Relaxed structures from a DFT study of Sn on Zr's site in ZrSiO4 (I41/amd)

They can include metastable forms and reference structures, such as a clean host or a free molecule. Learned potentials proposed many of the starting structures, and made any amorphous part.

A periodic cell (O64Si16SnZr15), relaxed in r2SCAN:
96
Lattice="6.6226 -6.6226 5.988 6.6226 6.6226 5.988 -6.6226 -6.6226 5.988" pbc="T T T"
O -1.219 -1.657 2.669
O 1.22 -1.657 2.671
Si 0 -1.657 3.742
Zr 3.314 1.655 3.741
O 3.329 -2.874 4.171
O 3.329 -0.439 4.172
O 0 -2.877 4.814
O 0 -0.437 4.813
Zr -0.003 -4.97 5.235
Si 3.339 -1.657 5.246
O -4.529 -4.968 5.663
O -2.091 -4.966 5.665
O 2.09 -4.967 5.662
O 4.532 -4.968 5.66
O 2.091 1.653 5.664
O 4.529 1.656 5.663
O 2.112 -1.658 6.313
O 4.56 -1.657 6.331
Si -3.312 -4.968 6.737
Si 3.312 -4.968 6.734
Zr -0.002 -1.653 6.731
Sn 6.624 -1.657 6.734
Si 3.311 1.655 6.737
Zr 6.623 4.967 6.74
O 6.624 -3.72 7.141
O 6.623 0.41 7.139
O 0.001 -6.184 7.16
O 6.623 -6.165 7.158
O 0.001 -3.746 7.159
O 6.623 2.851 7.159
O -3.313 -6.19 7.809
O 3.313 -6.188 7.806
O 3.311 -3.752 7.81
O -3.31 -3.75 7.811
O 3.31 0.435 7.81
O 3.312 2.876 7.808
Zr -3.308 -8.28 8.23
Zr 3.311 -8.278 8.237
Si 0 -4.965 8.232
Si 6.624 -4.94 8.227
Zr 3.314 -1.66 8.236
Si 6.622 1.627 8.228
O -1.217 -8.277 8.655
O 1.219 -8.277 8.652
O -1.218 -1.657 8.655
O 1.218 -1.657 8.655
O 5.401 -1.656 8.664
O 7.845 -1.656 8.662
O -1.221 -4.966 9.302
O 1.222 -4.965 9.301
O 7.843 -4.951 9.302
O 5.405 -4.95 9.3
O 5.402 1.637 9.3
O 7.843 1.637 9.3
Si 0.002 -8.279 9.729
Zr 3.314 -4.968 9.732
Si 0 -1.656 9.73
Si 6.623 -1.656 9.733
Zr 3.309 1.655 9.731
Zr 9.938 1.654 9.728
O 3.294 -9.498 10.16
O 3.294 -7.059 10.16
O 3.308 -2.876 10.157
O 9.936 -2.875 10.157
O 3.308 -0.437 10.157
O 9.936 -0.437 10.157
O -0.001 -9.503 10.795
O 0 -7.057 10.799
O 0 -2.875 10.805
O 6.625 -2.876 10.805
O 0 -0.438 10.805
O 6.625 -0.437 10.808
Zr 0.004 -11.588 11.222
Si 3.283 -8.278 11.233
Zr -0.001 -4.969 11.219
Zr 6.619 -4.968 11.226
Si 3.309 -1.657 11.229
Si 9.937 -1.656 11.229
O 2.092 -4.966 11.651
O 4.533 -4.968 11.652
O 2.064 -8.28 12.32
O 4.509 -8.28 12.3
O 2.088 -1.657 12.3
O 4.53 -1.657 12.298
O 8.716 -1.656 12.3
O 11.156 -1.656 12.302
Si 3.312 -4.968 12.723
Zr 6.62 -1.658 12.723
O 6.624 -6.189 13.147
O 6.624 -3.749 13.149
O 3.31 -6.186 13.797
O 3.309 -3.748 13.796
Zr 3.312 -8.278 14.222
Si 6.623 -4.971 14.219
O 5.404 -4.971 15.291
O 7.843 -4.971 15.29

A periodic cell (O64Si16SnZr15, charge +2), relaxed in r2SCAN:
96
Lattice="6.6226 -6.6226 5.988 6.6226 6.6226 5.988 -6.6226 -6.6226 5.988" pbc="T T T"
O -1.197 -1.699 2.657
O 1.235 -1.668 2.703
Si -0.004 -1.679 3.752
Zr 3.306 1.643 3.76
O 3.334 -2.859 4.174
O 3.293 -0.433 4.179
O -0.047 -2.886 4.84
O -0.057 -0.47 4.841
Zr -0.012 -4.99 5.229
Si 3.293 -1.648 5.247
O 2.079 -4.906 5.648
O -4.545 -4.931 5.677
O -2.102 -4.948 5.668
O 4.525 -4.95 5.659
O 4.545 1.621 5.661
O 2.095 1.656 5.674
O 2.071 -1.669 6.318
O 4.51 -1.594 6.34
Si -3.32 -4.937 6.747
Si 3.3 -4.935 6.723
Zr 0.002 -1.673 6.726
Si 3.323 1.647 6.74
Zr 6.66 4.951 6.771
Sn 6.438 -1.764 6.91
O 6.558 0.355 7.084
O 0.05 -6.2 7.156
O 6.623 -6.197 7.168
O 6.631 -3.769 7.165
O -0.064 -3.748 7.178
O 6.63 2.813 7.155
O -3.299 -6.163 7.821
O 3.287 -6.165 7.772
O -3.355 -3.709 7.824
O 3.332 -3.715 7.804
O 3.286 0.434 7.824
O 3.358 2.869 7.808
Zr 3.36 -8.272 8.174
Si 0.009 -4.984 8.231
Si 6.6 1.568 8.21
Zr -3.293 -8.262 8.251
Si 6.631 -4.993 8.253
Zr 3.266 -1.632 8.278
O 1.268 -8.472 8.596
O 7.846 -1.682 8.574
O -1.199 -1.659 8.66
O 1.215 -1.673 8.653
O 5.393 -1.687 8.722
O -1.162 -8.165 8.753
O -1.18 -5.072 9.35
O 5.412 -4.953 9.314
O 7.846 -4.999 9.324
O 1.232 -4.917 9.299
O 5.391 1.592 9.297
O 7.824 1.597 9.281
Si 0.105 -8.438 9.693
Zr 3.331 -4.912 9.712
Si 0.021 -1.656 9.741
Si 6.669 -1.677 9.743
Zr 3.299 1.66 9.736
Zr 9.917 1.68 9.728
O 3.401 -7.007 10.034
O 3.241 -9.473 10.151
O 9.979 -2.871 10.182
O 3.315 -2.849 10.176
O 3.297 -0.422 10.181
O 9.954 -0.432 10.181
O 0.668 -7.147 10.739
O 0.008 -2.871 10.818
O 6.692 -2.892 10.805
O 0.021 -0.45 10.815
O 6.681 -0.456 10.797
O -0.105 -9.482 10.891
Si 3.236 -8.182 11.09
Zr -0.014 -11.632 11.232
Zr 6.617 -4.983 11.245
Zr 0.026 -4.89 11.229
Si 9.969 -1.65 11.253
Si 3.332 -1.638 11.26
O 1.616 -7.81 11.735
O 2.098 -4.95 11.651
O 4.53 -4.979 11.658
O 2.113 -1.653 12.334
O 8.744 -1.654 12.298
O 4.561 -1.643 12.325
O 11.196 -1.65 12.303
O 4.191 -8.252 12.363
Si 3.313 -4.964 12.735
Zr 6.653 -1.673 12.708
O 6.613 -6.217 13.159
O 6.574 -3.765 13.152
O 3.257 -6.198 13.804
O 3.333 -3.743 13.812
Si 6.604 -4.987 14.224
Zr 3.383 -8.259 14.357
O 5.39 -4.997 15.302
O 7.821 -4.943 15.304

A periodic cell (O64Si16SnZr15, charge -2), relaxed in r2SCAN:
96
Lattice="6.6226 -6.6226 5.988 6.6226 6.6226 5.988 -6.6226 -6.6226 5.988" pbc="T T T"
O -1.233 -1.659 2.692
O 1.233 -1.659 2.691
Si 0 -1.652 3.743
Zr 3.316 1.668 3.743
O 3.309 -2.869 4.156
O 3.293 -0.428 4.153
O -0.001 -2.883 4.796
O 0 -0.417 4.792
Si 3.241 -1.647 5.23
Zr -0.001 -4.957 5.251
O -4.524 -4.965 5.654
O -2.091 -4.951 5.674
O 2.09 -4.951 5.673
O 4.524 -4.966 5.654
O 2.09 1.656 5.675
O 4.523 1.663 5.656
O 1.988 -1.657 6.254
O 4.362 -1.632 6.368
Si -3.317 -4.954 6.736
Si 3.317 -4.954 6.736
Zr 0.002 -1.652 6.745
Sn 6.623 -1.65 6.739
Si 3.316 1.658 6.738
Zr 6.623 4.97 6.73
O 6.622 -3.916 7.101
O 6.627 0.606 7.107
O 6.622 -6.292 7.231
O 0.001 -6.175 7.178
O 0 -3.744 7.153
O 6.622 2.979 7.216
O -3.32 -6.18 7.8
O 3.319 -6.18 7.8
O -3.311 -3.746 7.818
O 3.311 -3.746 7.817
O 3.306 0.453 7.821
O 3.319 2.885 7.801
Zr -3.315 -8.27 8.226
Zr 3.315 -8.27 8.223
Si 6.623 -5.032 8.244
Si 0 -4.949 8.24
Zr 3.332 -1.646 8.234
Si 6.623 1.727 8.242
O -1.231 -8.269 8.608
O 1.231 -8.268 8.608
O -1.222 -1.647 8.663
O 1.223 -1.647 8.663
O 5.295 -1.651 8.879
O 7.951 -1.652 8.881
O 5.403 -4.967 9.32
O 7.842 -4.966 9.32
O -1.238 -4.909 9.282
O 1.238 -4.909 9.282
O 5.404 1.672 9.319
O 7.843 1.673 9.32
Si 0 -8.272 9.682
Zr 3.305 -4.955 9.73
Si 0.001 -1.65 9.732
Zr 3.307 1.657 9.731
Zr 9.94 1.659 9.731
Si 6.622 -1.65 9.78
O 3.315 -9.491 10.143
O 3.33 -7.051 10.141
O 3.256 -2.888 10.183
O 9.99 -2.888 10.183
O 3.258 -0.411 10.181
O 9.988 -0.411 10.181
O 0 -9.602 10.578
O 0 -6.948 10.588
O 0 -2.875 10.798
O 0.001 -0.428 10.803
O 6.622 -2.879 10.856
O 6.623 -0.419 10.853
Zr 0 -11.565 11.226
Si 3.382 -8.27 11.218
Zr 0.001 -4.985 11.231
Zr 6.624 -4.962 11.236
Si 3.299 -1.649 11.223
Si 9.947 -1.649 11.223
O 2.101 -4.959 11.643
O 4.534 -4.968 11.662
O 4.636 -8.279 12.242
O 2.095 -1.648 12.313
O 4.526 -1.648 12.282
O 8.719 -1.648 12.282
O 11.151 -1.647 12.313
O 2.261 -8.255 12.356
Si 3.307 -4.965 12.726
Zr 6.623 -1.648 12.726
O 6.623 -6.177 13.134
O 6.623 -3.745 13.17
O 3.317 -6.17 13.809
O 3.305 -3.738 13.788
Zr 3.291 -8.27 14.222
Si 6.623 -4.975 14.227
O 5.385 -5.019 15.268
O 7.862 -5.018 15.267

A periodic cell (O64Si16SnZr15, charge -1, atomic moments summing to 0.9 μB), relaxed in r2SCAN:
96
Lattice="6.6226 -6.6226 5.988 6.6226 6.6226 5.988 -6.6226 -6.6226 5.988" pbc="T T T"
O -1.225 -1.651 2.68
O 1.225 -1.651 2.68
Si 0 -1.65 3.743
Zr 3.314 1.665 3.743
O 3.312 -2.869 4.162
O 3.308 -0.429 4.162
O 0 -2.874 4.807
O 0 -0.424 4.806
Zr 0 -4.96 5.246
Si 3.285 -1.649 5.236
O -4.526 -4.966 5.659
O -2.09 -4.956 5.669
O 2.09 -4.956 5.669
O 4.526 -4.966 5.659
O 2.091 1.658 5.67
O 4.526 1.666 5.659
O 2.05 -1.65 6.29
O 4.451 -1.647 6.353
Si -3.313 -4.959 6.737
Si 3.313 -4.959 6.737
Zr 0.001 -1.651 6.739
Sn 6.623 -1.648 6.738
Si 3.314 1.66 6.737
Zr 6.622 4.973 6.734
O 6.623 -3.821 7.121
O 6.624 0.521 7.122
O 0 -6.177 7.171
O 6.623 -6.224 7.186
O 0 -3.741 7.156
O 6.623 2.924 7.184
O -3.316 -6.182 7.804
O 3.315 -6.182 7.805
O -3.307 -3.746 7.815
O 3.307 -3.746 7.815
O 3.305 0.447 7.815
O 3.316 2.883 7.805
Zr -3.311 -8.271 8.231
Zr 3.311 -8.272 8.228
Si 0 -4.953 8.236
Si 6.623 -4.987 8.237
Zr 3.321 -1.649 8.237
Si 6.623 1.689 8.237
O -1.225 -8.272 8.628
O 1.225 -8.272 8.629
O -1.22 -1.649 8.659
O 1.22 -1.649 8.659
O 5.347 -1.651 8.774
O 7.899 -1.651 8.774
O 5.403 -4.961 9.312
O 7.843 -4.961 9.312
O -1.228 -4.934 9.294
O 1.228 -4.933 9.294
O 5.404 1.664 9.312
O 7.843 1.664 9.312
Si 0 -8.272 9.703
Zr 3.308 -4.958 9.73
Si 0 -1.649 9.731
Zr 3.31 1.659 9.731
Zr 9.937 1.659 9.732
Si 6.623 -1.65 9.76
O 3.311 -9.492 10.15
O 3.315 -7.052 10.149
O 3.283 -2.878 10.169
O 9.963 -2.878 10.169
O 3.284 -0.421 10.169
O 9.962 -0.421 10.169
O 0 -9.549 10.688
O 0 -6.997 10.689
O 0 -2.871 10.802
O 6.622 -2.874 10.834
O 0 -0.429 10.804
O 6.623 -0.424 10.833
Zr 0 -11.574 11.226
Si 3.339 -8.272 11.225
Zr 0 -4.972 11.227
Zr 6.624 -4.96 11.232
Si 3.303 -1.649 11.226
Si 9.943 -1.649 11.226
O 2.098 -4.956 11.647
O 4.533 -4.965 11.658
O 2.172 -8.269 12.341
O 4.574 -8.272 12.278
O 8.718 -1.65 12.29
O 2.092 -1.649 12.308
O 4.528 -1.65 12.291
O 11.154 -1.649 12.307
Si 3.31 -4.963 12.725
Zr 6.624 -1.649 12.726
O 6.623 -6.181 13.142
O 6.623 -3.744 13.16
O 3.317 -6.176 13.804
O 3.308 -3.739 13.793
Zr 3.301 -8.273 14.225
Si 6.623 -4.969 14.224
O 5.394 -4.99 15.281
O 7.852 -4.989 15.282

A periodic cell (O168Si42SnZr41), relaxed in r2SCAN:
252
Lattice="-13.2452 0 5.988 -6.6226 -13.2452 0 3.3113 3.3113 14.9701" pbc="T T T"
O -4.56 -8.279 0.345
Si -3.312 -4.968 0.748
O -6.622 -12.776 1.171
O -6.622 -10.341 1.151
O -9.933 -12.808 1.821
O -3.31 -6.186 1.824
O -3.311 -3.747 1.82
Si -6.623 -11.554 2.243
Si -6.622 -5.003 2.243
Zr -3.311 -1.655 2.245
O -7.849 -8.278 2.681
O -5.401 -8.277 2.68
O -5.404 -1.664 2.667
O -1.218 -1.646 2.667
O -12.027 -11.591 3.32
O -7.842 -11.566 3.315
O -7.841 -4.991 3.316
O -5.404 -4.99 3.316
Zr -9.935 -11.588 3.742
Si -6.625 -8.278 3.749
Zr -9.934 -4.968 3.743
Zr -3.309 -4.967 3.741
Si -6.622 -1.662 3.741
O -9.94 -9.497 4.172
O -9.941 -7.059 4.173
O -3.309 -7.059 4.171
O -9.933 -2.876 4.167
O -3.311 -2.874 4.165
O -3.311 -0.435 4.166
O -13.254 -9.496 4.818
O -6.624 -9.496 4.825
O -13.253 -7.059 4.818
O -6.625 -7.061 4.825
O -6.623 -2.881 4.813
O -6.623 -0.44 4.813
O 0 -0.429 4.813
Zr -13.246 -11.591 5.239
Zr -6.623 -11.586 5.241
Si -9.942 -8.278 5.246
Zr -13.246 -4.964 5.241
Zr -6.622 -4.97 5.241
Si -9.933 -1.656 5.239
Si -3.311 -1.655 5.238
O -17.775 -11.591 5.662
O -15.337 -11.589 5.664
O -11.155 -11.588 5.664
O -8.715 -11.589 5.663
O -11.154 -4.966 5.665
O -8.714 -4.966 5.664
O -4.529 -4.966 5.662
O -2.089 -4.966 5.663
O -15.37 -8.278 6.315
O -11.163 -8.277 6.316
O -8.721 -8.278 6.316
O -4.531 -8.279 6.315
O -11.153 -1.653 6.312
O -8.714 -1.656 6.312
O -4.531 -1.656 6.31
O -2.091 -1.654 6.31
Si -16.557 -11.588 6.736
Si -9.934 -11.588 6.736
Zr -13.26 -8.276 6.736
Zr -6.626 -8.278 6.741
Si -9.934 -4.966 6.737
Si -3.309 -4.966 6.734
Zr -6.622 -1.657 6.736
Zr -13.244 -1.643 6.738
O -13.249 -10.368 7.161
O -6.624 -10.37 7.164
O -13.248 -6.182 7.162
O -6.623 -6.186 7.163
O -13.245 -3.74 7.162
O -6.623 -3.747 7.161
O -6.623 0.437 7.16
O 0.001 0.437 7.162
O -16.555 -10.37 7.811
O -9.934 -10.369 7.809
O -9.934 -6.185 7.811
O -3.31 -6.186 7.807
O -9.934 -3.746 7.809
O -3.31 -3.747 7.806
O -9.934 0.437 7.809
O -3.311 0.437 7.808
Si -13.246 -11.588 8.233
Zr -16.564 -8.278 8.24
Zr -9.938 -8.277 8.236
Zr -3.311 -8.279 8.234
Si -13.244 -4.961 8.233
Si -6.622 -4.966 8.234
Zr -9.933 -1.654 8.233
Zr -3.311 -1.655 8.231
Si 0 1.655 8.235
O -14.467 -8.277 8.658
O -12.029 -8.276 8.657
O -7.844 -8.277 8.661
O -5.404 -8.278 8.66
O -7.842 -1.655 8.658
O -5.403 -1.655 8.657
O -1.218 -1.656 8.657
O -12.026 -1.646 8.655
O -18.649 -11.567 9.304
O -14.464 -11.589 9.307
O -12.026 -11.588 9.305
O -14.463 -4.963 9.307
O -12.024 -4.964 9.307
O -7.842 -4.966 9.306
O -5.401 -4.966 9.304
O -1.22 1.655 9.307
O 1.22 1.655 9.307
Zr -16.556 -11.589 9.729
Si -13.247 -8.276 9.731
Si -6.624 -8.278 9.733
Zr -9.931 -4.966 9.732
Zr -3.308 -4.967 9.725
Si -6.622 -1.655 9.731
Si 0.001 -1.656 9.731
Si -13.245 -1.649 9.729
Zr -3.312 1.657 9.73
O -16.555 -9.497 10.159
O -9.935 -9.497 10.156
O -9.934 -7.058 10.157
O -3.31 -7.06 10.152
O -9.934 -2.874 10.155
O -3.311 -2.874 10.151
O -9.934 -0.435 10.155
O -3.312 -0.435 10.152
O -13.246 -9.496 10.804
O -6.623 -9.498 10.804
O -13.245 -7.057 10.804
O -6.623 -7.058 10.805
O -13.244 -2.87 10.801
O -6.623 -2.874 10.804
O -6.622 -0.435 10.803
O 0.001 -0.436 10.803
Si -16.555 -8.278 11.232
Si -9.933 -8.278 11.229
Si -3.311 -8.28 11.224
Zr -13.242 -4.964 11.227
Zr -6.617 -4.966 11.227
Si -9.933 -1.655 11.228
Si -3.311 -1.654 11.223
Zr -6.622 1.656 11.227
Zr 0 1.655 11.228
O -4.527 -4.966 11.642
O -2.091 -4.967 11.642
O -17.776 -11.591 11.652
O -15.336 -11.59 11.652
O -11.148 -4.966 11.655
O -8.708 -4.966 11.655
O -4.53 1.655 11.653
O -2.092 1.654 11.653
O 2.092 1.656 11.653
O -15.335 -8.278 12.304
O -11.152 -8.278 12.302
O -8.713 -8.278 12.301
O -4.53 -8.281 12.296
O -11.152 -1.656 12.301
O -8.713 -1.657 12.3
O -4.53 -1.655 12.296
O -2.091 -1.654 12.296
Zr -13.243 -8.277 12.726
Zr -6.622 -8.278 12.727
Si -9.927 -4.968 12.727
Si -3.309 -4.967 12.717
Zr -13.244 -1.653 12.724
Zr -6.621 -1.655 12.725
Zr 0 -1.656 12.725
Si -9.934 1.654 12.724
Si -3.311 1.654 12.726
O -6.623 -10.37 13.15
O -13.24 -6.185 13.148
O -13.24 -3.746 13.147
O -6.622 0.436 13.148
O 0.001 0.436 13.15
O -13.243 -10.37 13.15
O -6.6 -6.185 13.153
O -6.6 -3.748 13.152
O -16.557 -10.372 13.797
O -9.933 -10.374 13.801
O -9.924 -6.186 13.8
O -3.31 -6.191 13.785
O -9.924 -3.749 13.801
O -3.309 -3.745 13.787
O -9.933 0.435 13.798
O -3.311 0.434 13.799
Zr -9.932 -8.282 14.223
Zr -3.311 -8.272 14.214
Si -13.237 -4.965 14.22
Si -6.588 -4.967 14.226
Zr -9.932 -1.657 14.222
Zr -3.31 -1.664 14.214
Si -6.621 1.655 14.222
Si 0 1.655 14.222
O -14.463 -8.278 14.647
O -12.023 -8.278 14.647
O -7.841 -8.277 14.647
O -5.404 -8.278 14.645
O -12.024 -1.655 14.646
O -7.841 -1.657 14.646
O -5.403 -1.655 14.644
O -1.218 -1.655 14.644
O -14.459 -4.966 15.291
O -12.017 -4.967 15.293
O -7.81 -4.968 15.298
O -5.374 -4.967 15.317
O -7.841 1.654 15.294
O -5.402 1.652 15.295
O -1.22 1.653 15.295
O 1.22 1.658 15.295
Si -13.243 -8.279 15.72
Si -6.622 -8.276 15.719
Zr -9.923 -4.969 15.719
Sn -3.311 -4.968 15.718
Si -6.621 -1.657 15.719
Zr -3.311 1.642 15.72
Zr -9.934 1.654 15.719
O -16.555 -9.5 16.14
O -9.933 -9.504 16.144
O -9.931 -7.062 16.144
O -9.93 -2.878 16.144
O -3.311 -2.905 16.122
O -3.311 -0.47 16.14
O -9.933 -0.438 16.144
O -13.243 -9.499 16.791
O -13.243 -7.059 16.792
O -6.625 -7.059 16.795
O -13.243 -2.875 16.791
O -6.624 -2.875 16.794
O -6.622 -0.437 16.792
Si -9.934 -8.283 17.215
Zr -13.245 -4.967 17.213
Zr -6.619 -4.966 17.224
Si -9.934 -1.658 17.217
Zr -6.623 1.654 17.216
O -11.156 -4.968 17.64
O -8.718 -4.967 17.641
O -4.529 1.646 17.637
O -8.714 1.655 17.641
O -15.337 -8.282 18.284
O -11.154 -8.279 18.288
O -11.154 -1.658 18.289
O -8.715 -1.657 18.291
Zr -13.245 -8.279 18.714
Si -9.939 -4.967 18.714
Si -9.934 1.656 18.714
O -13.266 -6.186 19.139
O -13.267 -3.749 19.139
O -6.621 2.874 19.136
O -9.935 0.439 19.788
O -9.934 2.876 19.787
Si -13.28 -4.967 20.213
O -12.026 -1.656 20.634

A periodic cell (O168Si42SnZr41, charge -2), relaxed in r2SCAN:
252
Lattice="-13.2452 0 5.988 -6.6226 -13.2452 0 3.3113 3.3113 14.9701" pbc="T T T"
O -4.332 -8.276 0.383
Si -3.31 -4.966 0.749
O -6.622 -10.571 1.116
O -6.621 -12.957 1.245
O -9.921 -12.816 1.816
O -3.291 -6.17 1.839
O -3.322 -3.741 1.818
Zr -3.311 -1.655 2.246
Si -6.621 -11.692 2.253
Si -6.625 -4.866 2.252
O -1.229 -1.71 2.685
O -5.393 -1.601 2.686
O -7.941 -8.279 2.885
O -5.292 -8.281 2.885
O -12.026 -11.602 3.315
O -7.838 -11.624 3.337
O -7.842 -4.931 3.336
O -5.407 -4.933 3.335
Zr -9.931 -11.584 3.743
Zr -9.935 -4.973 3.744
Zr -3.317 -4.973 3.746
Si -6.62 -1.631 3.745
Si -6.616 -8.28 3.792
O -9.984 -9.517 4.201
O -9.984 -7.04 4.202
O -3.247 -7.04 4.204
O -9.932 -2.876 4.163
O -3.32 -2.877 4.171
O -3.302 -0.435 4.171
O -13.187 -9.505 4.801
O -13.189 -7.052 4.801
O -6.621 -2.858 4.812
O -0.004 -0.454 4.814
O -6.623 -0.424 4.831
O -6.615 -9.508 4.872
O -6.617 -7.051 4.871
Zr -13.241 -11.58 5.242
Zr -6.621 -11.589 5.244
Si -9.929 -8.279 5.243
Zr -13.244 -4.981 5.236
Zr -6.626 -4.969 5.243
Si -9.933 -1.661 5.239
Si -3.312 -1.656 5.239
O -17.758 -11.61 5.649
O -15.326 -11.584 5.673
O -11.154 -11.608 5.67
O -8.712 -11.588 5.672
O -8.718 -4.963 5.671
O -4.535 -4.965 5.671
O -2.091 -4.95 5.675
O -11.158 -4.948 5.671
O -15.191 -8.283 6.24
O -11.131 -8.281 6.34
O -8.706 -8.28 6.315
O -4.516 -8.28 6.318
O -11.149 -1.679 6.313
O -8.713 -1.659 6.31
O -4.531 -1.651 6.313
O -2.093 -1.659 6.313
Si -16.553 -11.593 6.737
Si -9.933 -11.591 6.737
Zr -13.207 -8.284 6.744
Zr -6.614 -8.279 6.742
Si -9.937 -4.965 6.74
Si -3.316 -4.965 6.738
Zr -13.248 -1.694 6.728
Zr -6.625 -1.653 6.733
O -13.225 -10.378 7.165
O -6.621 -10.375 7.18
O -13.23 -6.199 7.167
O -6.634 -6.184 7.176
O -13.25 -3.771 7.158
O -6.635 -3.742 7.157
O -6.625 0.431 7.17
O 0.001 0.43 7.161
O -16.536 -10.389 7.827
O -9.932 -10.374 7.813
O -9.937 -6.186 7.811
O -3.314 -6.186 7.808
O -9.931 -3.75 7.816
O -3.32 -3.744 7.808
O -9.937 0.425 7.803
O -3.31 0.435 7.807
Si -13.242 -11.595 8.238
Zr -16.574 -8.279 8.235
Zr -9.925 -8.278 8.234
Zr -3.307 -8.281 8.234
Si -13.246 -4.982 8.235
Si -6.635 -4.959 8.233
Zr -9.941 -1.658 8.233
Zr -3.314 -1.655 8.235
Si 0.001 1.646 8.238
O -14.454 -8.286 8.652
O -12.009 -8.285 8.683
O -7.84 -8.279 8.659
O -5.401 -8.285 8.66
O -12.018 -1.711 8.676
O -7.848 -1.659 8.655
O -5.408 -1.652 8.656
O -1.221 -1.653 8.656
O -18.648 -11.627 9.323
O -14.459 -11.597 9.31
O -12.022 -11.592 9.309
O -14.462 -4.965 9.31
O -12.027 -4.973 9.306
O -7.851 -4.959 9.31
O -5.411 -4.956 9.291
O -1.219 1.64 9.308
O 1.222 1.647 9.308
Zr -16.557 -11.583 9.733
Si -13.248 -8.285 9.732
Si -6.621 -8.283 9.73
Zr -9.938 -4.968 9.733
Zr -3.32 -4.968 9.726
Si -13.248 -1.679 9.732
Si -6.628 -1.653 9.726
Si -0.001 -1.653 9.727
Zr -3.309 1.655 9.731
O -3.314 -2.863 10.15
O -3.314 -0.429 10.134
O -16.492 -9.519 10.194
O -9.922 -9.5 10.158
O -9.928 -7.059 10.156
O -3.313 -7.07 10.15
O -9.928 -2.877 10.162
O -9.929 -0.438 10.151
O -13.246 -9.503 10.808
O -6.639 -9.507 10.794
O -13.249 -7.065 10.805
O -6.624 -7.06 10.795
O -13.246 -2.888 10.817
O -6.629 -2.871 10.796
O -6.639 -0.431 10.794
O 0.016 -0.432 10.795
Si -16.537 -8.279 11.235
Si -9.929 -8.279 11.227
Si -3.311 -8.295 11.221
Zr -13.255 -4.974 11.227
Zr -6.624 -4.966 11.221
Si -9.932 -1.652 11.227
Si -3.313 -1.64 11.222
Zr -6.623 1.653 11.23
Zr 0.002 1.653 11.229
O -11.168 -4.967 11.636
O -4.544 -4.966 11.596
O -2.088 -4.966 11.595
O -2.093 1.652 11.649
O -17.774 -11.599 11.658
O -15.331 -11.61 11.659
O -8.734 -4.967 11.655
O -4.531 1.656 11.651
O 2.095 1.659 11.65
O -15.325 -8.279 12.323
O -11.156 -8.282 12.29
O -8.713 -8.273 12.301
O -4.55 -8.343 12.263
O -8.717 -1.65 12.303
O -11.157 -1.645 12.293
O -4.552 -1.594 12.265
O -2.074 -1.594 12.264
Zr -13.243 -8.281 12.726
Zr -6.615 -8.278 12.721
Si -9.96 -4.964 12.721
Si -3.315 -4.967 12.677
Zr -13.247 -1.659 12.722
Zr -6.617 -1.656 12.722
Zr -0.007 -1.658 12.723
Si -9.931 1.648 12.725
Si -3.312 1.654 12.725
O -13.246 -10.37 13.149
O -6.633 -10.374 13.144
O -13.244 -6.188 13.146
O -6.655 -6.184 13.129
O -13.242 -3.748 13.149
O -6.659 -3.747 13.127
O -6.63 0.44 13.147
O 0.009 0.439 13.144
O -3.314 -6.294 13.582
O -3.314 -3.642 13.583
O -16.552 -10.376 13.793
O -9.935 -10.353 13.778
O -9.992 -6.192 13.779
O -9.992 -3.735 13.778
O -9.936 0.432 13.801
O -3.312 0.447 13.803
Zr -9.933 -8.264 14.218
Zr -3.311 -8.259 14.22
Si -13.256 -4.968 14.217
Si -6.722 -4.965 14.21
Zr -9.937 -1.66 14.222
Zr -3.312 -1.676 14.222
Si -6.624 1.657 14.222
Si 0 1.655 14.22
O -12.026 -8.279 14.64
O -5.421 -8.299 14.627
O -12.029 -1.652 14.639
O -5.423 -1.636 14.627
O -1.203 -1.636 14.63
O -14.461 -8.283 14.65
O -7.851 -8.27 14.652
O -7.854 -1.659 14.652
O -7.988 -4.964 15.213
O -14.48 -4.967 15.273
O -12.049 -4.967 15.3
O -5.599 -4.962 15.345
O 1.217 1.638 15.291
O -7.845 1.655 15.291
O -5.406 1.671 15.292
O -1.218 1.673 15.29
Si -13.24 -8.28 15.719
Si -6.623 -8.279 15.718
Zr -9.967 -4.961 15.727
Sn -3.307 -4.968 15.719
Si -6.626 -1.651 15.718
Zr -9.932 1.656 15.718
Zr -3.309 1.693 15.711
O -16.554 -9.507 16.121
O -9.94 -9.475 16.136
O -9.952 -7.05 16.146
O -9.953 -2.865 16.141
O -3.314 -2.678 16.086
O -9.94 -0.431 16.145
O -3.313 -0.291 16.213
O -13.228 -9.501 16.787
O -13.241 -7.059 16.785
O -6.639 -7.074 16.805
O -13.248 -2.874 16.782
O -6.641 -2.855 16.807
O -6.617 -0.424 16.782
Si -9.937 -8.266 17.218
Zr -13.255 -4.968 17.215
Zr -6.594 -4.966 17.212
Si -9.939 -1.65 17.217
Zr -6.616 1.659 17.218
O -8.708 -4.962 17.617
O -8.712 1.656 17.638
O -11.15 -4.964 17.659
O -4.537 1.708 17.655
O -15.318 -8.339 18.252
O -11.153 -8.274 18.293
O -11.157 -1.658 18.289
O -8.716 -1.641 18.283
Zr -13.252 -8.278 18.712
Si -9.905 -4.966 18.708
Si -9.931 1.658 18.713
O -13.219 -6.186 19.122
O -13.217 -3.749 19.121
O -6.621 2.873 19.141
O -9.934 0.421 19.768
O -9.931 2.865 19.792
Si -13.146 -4.968 20.202
O -12.017 -1.664 20.641
